Relaxed structures: Ba4SeTe3

One point defect at a time was put into Ba4SeTe3: Te vacancy (site 2 of 2); Ba vacancy (next to 2 Se and 4 Te); H interstitial. The perfect cell has 32 atoms. Its lattice was held, and the atoms relaxed.

Ba4SeTe3 (Cmmm), relaxed in r2SCAN+D3(BJ):
{"group": "Cmmm", "cell": {"a": 9.793, "b": 13.842, "c": 4.892}, "sites": [["Ba", "4g", 0.2403, 0, 0], ["Ba", "4j", 0, 0.2448, 0.5], ["Se", "2d", 0, 0, 0.5], ["Te", "2c", 0, 0.5, 0.5], ["Te", "4e", 0.25, 0.25, 0]]}

A neutral Te vacancy (site 2 of 2) in Ba4SeTe3 (Cmmm), 32-atom cell, spin-polarized, relaxed in r2SCAN:
{"group": "C2/m", "cell": {"a": 17.056, "b": 19.682, "c": 9.851, "beta": 125.28}, "sites": [["Ba", "4i", 0.2473, 0.5, 0.7585], ["Ba", "4i", 0.2497, 0.5, 0.2406], ["Ba", "8j", 0.0046, 0.3749, 0.7551], ["Ba", "8j", 0.006, 0.1261, 0.7536], ["Ba", "8j", 0.2498, 0.2502, 0.2405], ["Se", "8j", 0.2487, 0.1243, 0.0003], ["Te", "2b", 0, 0.5, 0], ["Te", "2c", 0, 0, 0.5], ["Te", "2d", 0, 0.5, 0.5], ["Te", "4g", 0, 0.2486, 0], ["Te", "4h", 0, 0.249, 0.5], ["Te", "8j", 0.2479, 0.1241, 0.4954]]}

A neutral Te vacancy (site 2 of 2) in Ba4SeTe3 (Cmmm), 32-atom cell, spin-polarized, relaxed in PBEsol:
{"group": "C2/m", "cell": {"a": 16.772, "b": 19.353, "c": 9.687, "beta": 125.28}, "sites": [["Ba", "4i", 0.2461, 0.5, 0.7574], ["Ba", "4i", 0.2494, 0.5, 0.2403], ["Ba", "8j", 0.0048, 0.3751, 0.7556], ["Ba", "8j", 0.006, 0.1269, 0.7523], ["Ba", "8j", 0.2496, 0.25, 0.2401], ["Se", "8j", 0.2483, 0.1241, 0.0002], ["Te", "2b", 0, 0.5, 0], ["Te", "2c", 0, 0, 0.5], ["Te", "2d", 0, 0.5, 0.5], ["Te", "4g", 0, 0.2485, 0], ["Te", "4h", 0, 0.2493, 0.5], ["Te", "8j", 0.2477, 0.1241, 0.4951]]}

A neutral Te vacancy (site 2 of 2) in Ba4SeTe3 (Cmmm), 32-atom cell, spin-polarized, relaxed in r2SCAN+D3(BJ):
{"group": "C2/m", "cell": {"a": 16.956, "b": 19.566, "c": 9.793, "beta": 125.28}, "sites": [["Ba", "4i", 0.2479, 0.5, 0.7591], ["Ba", "4i", 0.2496, 0.5, 0.2404], ["Ba", "8j", 0.0047, 0.3748, 0.755], ["Ba", "8j", 0.006, 0.1256, 0.7545], ["Ba", "8j", 0.2499, 0.2504, 0.2404], ["Se", "8j", 0.2487, 0.1243, 0.0004], ["Te", "2b", 0, 0.5, 0], ["Te", "2c", 0, 0, 0.5], ["Te", "2d", 0, 0.5, 0.5], ["Te", "4g", 0, 0.2486, 0], ["Te", "4h", 0, 0.2485, 0.5], ["Te", "8j", 0.248, 0.1242, 0.4954]]}

A neutral Ba vacancy (next to 2 Se and 4 Te) in Ba4SeTe3 (Cmmm), 32-atom cell, spin-polarized, relaxed in r2SCAN:
{"group": "Imm2", "cell": {"a": 13.924, "b": 19.682, "c": 9.851}, "sites": [["Ba", "2a", 0, 0, 0.2203], ["Ba", "2b", 0, 0.5, 0.2426], ["Ba", "2b", 0, 0.5, 0.7607], ["Ba", "4d", 0, 0.2474, 0.7642], ["Ba", "4d", 0, 0.255, 0.2399], ["Ba", "8e", 0.2382, 0.1243, 0.9969], ["Ba", "8e", 0.2447, 0.3761, 0.9999], ["Se", "4d", 0, 0.1359, 0.0171], ["Se", "4d", 0, 0.3758, 0.9999], ["Te", "4c", 0.2474, 0.5, 0.2474], ["Te", "4c", 0.2499, 0, 0.2481], ["Te", "4d", 0, 0.1227, 0.4944], ["Te", "4d", 0, 0.3746, 0.5046], ["Te", "8e", 0.2496, 0.2503, 0.7495]]}

A neutral Ba vacancy (next to 2 Se and 4 Te) in Ba4SeTe3 (Cmmm), 32-atom cell, spin-polarized, relaxed in PBEsol:
{"group": "Imm2", "cell": {"a": 13.691, "b": 19.353, "c": 9.687}, "sites": [["Ba", "2a", 0, 0, 0.2267], ["Ba", "2b", 0, 0.5, 0.241], ["Ba", "2b", 0, 0.5, 0.7628], ["Ba", "4d", 0, 0.2473, 0.7626], ["Ba", "4d", 0, 0.2551, 0.2413], ["Ba", "8e", 0.2379, 0.1243, 0.9971], ["Ba", "8e", 0.2467, 0.3757, 0.9996], ["Se", "4d", 0, 0.1356, 0.0178], ["Se", "4d", 0, 0.3759, 0.999], ["Te", "4c", 0.2471, 0.5, 0.2477], ["Te", "4c", 0.2499, 0.5, 0.7483], ["Te", "4d", 0, 0.1264, 0.4914], ["Te", "4d", 0, 0.376, 0.5053], ["Te", "8e", 0.2494, 0.2501, 0.749]]}

A neutral Ba vacancy (next to 2 Se and 4 Te) in Ba4SeTe3 (Cmmm), 32-atom cell, spin-polarized, relaxed in r2SCAN+D3(BJ):
{"group": "Imm2", "cell": {"a": 13.842, "b": 19.566, "c": 9.793}, "sites": [["Ba", "2a", 0, 0, 0.2197], ["Ba", "2b", 0, 0.5, 0.2427], ["Ba", "2b", 0, 0.5, 0.7611], ["Ba", "4d", 0, 0.2472, 0.7639], ["Ba", "4d", 0, 0.2544, 0.2406], ["Ba", "8e", 0.2384, 0.1243, 0.9967], ["Ba", "8e", 0.2446, 0.376, 0.9998], ["Se", "4d", 0, 0.1354, 0.0161], ["Se", "4d", 0, 0.3757, 0.0002], ["Te", "4c", 0.2486, 0.5, 0.2472], ["Te", "4c", 0.2499, 0.5, 0.7481], ["Te", "4d", 0, 0.1214, 0.4959], ["Te", "4d", 0, 0.3746, 0.5046], ["Te", "8e", 0.2497, 0.2504, 0.7493]]}

A neutral H interstitial in Ba4SeTe3 (Cmmm), 32-atom cell, relaxed in r2SCAN:
{"group": "Imm2", "cell": {"a": 9.851, "b": 19.682, "c": 13.924}, "sites": [["Ba", "4c", 0.2333, 0, 0.9922], ["Ba", "4c", 0.2385, 0.5, 0.9936], ["Ba", "4d", 0, 0.1233, 0.7533], ["Ba", "4d", 0, 0.1251, 0.2414], ["Ba", "4d", 0, 0.3713, 0.2406], ["Ba", "4d", 0, 0.3754, 0.749], ["Ba", "8e", 0.2413, 0.2504, 0.9961], ["H", "2a", 0, 0, 0.8228], ["Se", "4d", 0, 0.1279, 0.9988], ["Se", "4d", 0, 0.3747, 0.9948], ["Te", "4c", 0.2405, 0.5, 0.2444], ["Te", "4c", 0.2494, 0, 0.2436], ["Te", "4d", 0, 0.1238, 0.4971], ["Te", "4d", 0, 0.3756, 0.4945], ["Te", "8e", 0.2483, 0.2501, 0.7462]]}

A neutral H interstitial in Ba4SeTe3 (Cmmm), 32-atom cell, relaxed in PBEsol:
{"group": "Imm2", "cell": {"a": 9.687, "b": 19.353, "c": 13.691}, "sites": [["Ba", "4c", 0.2341, 0, 0.9934], ["Ba", "4c", 0.2383, 0.5, 0.9945], ["Ba", "4d", 0, 0.1244, 0.7527], ["Ba", "4d", 0, 0.1251, 0.2414], ["Ba", "4d", 0, 0.372, 0.2408], ["Ba", "4d", 0, 0.3754, 0.7498], ["Ba", "8e", 0.2411, 0.2501, 0.9961], ["H", "2a", 0, 0, 0.8137], ["Se", "4d", 0, 0.1272, 0.9982], ["Se", "4d", 0, 0.3745, 0.9952], ["Te", "4c", 0.2436, 0.5, 0.2455], ["Te", "4c", 0.2496, 0, 0.2445], ["Te", "4d", 0, 0.1239, 0.497], ["Te", "4d", 0, 0.3758, 0.4949], ["Te", "8e", 0.2489, 0.2503, 0.7462]]}

A neutral H interstitial in Ba4SeTe3 (Cmmm), 32-atom cell, relaxed in r2SCAN+D3(BJ):
{"group": "Imm2", "cell": {"a": 9.793, "b": 19.566, "c": 13.842}, "sites": [["Ba", "4c", 0.233, 0, 0.992], ["Ba", "4c", 0.2384, 0.5, 0.9935], ["Ba", "4d", 0, 0.1232, 0.7533], ["Ba", "4d", 0, 0.1252, 0.2414], ["Ba", "4d", 0, 0.3713, 0.2404], ["Ba", "4d", 0, 0.3754, 0.749], ["Ba", "8e", 0.2414, 0.2504, 0.9961], ["H", "2a", 0, 0, 0.8243], ["Se", "4d", 0, 0.128, 0.9988], ["Se", "4d", 0, 0.3747, 0.9947], ["Te", "4c", 0.2404, 0.5, 0.2443], ["Te", "4c", 0.2493, 0, 0.2435], ["Te", "4d", 0, 0.1238, 0.4971], ["Te", "4d", 0, 0.3757, 0.4944], ["Te", "8e", 0.2482, 0.2501, 0.7462]]}
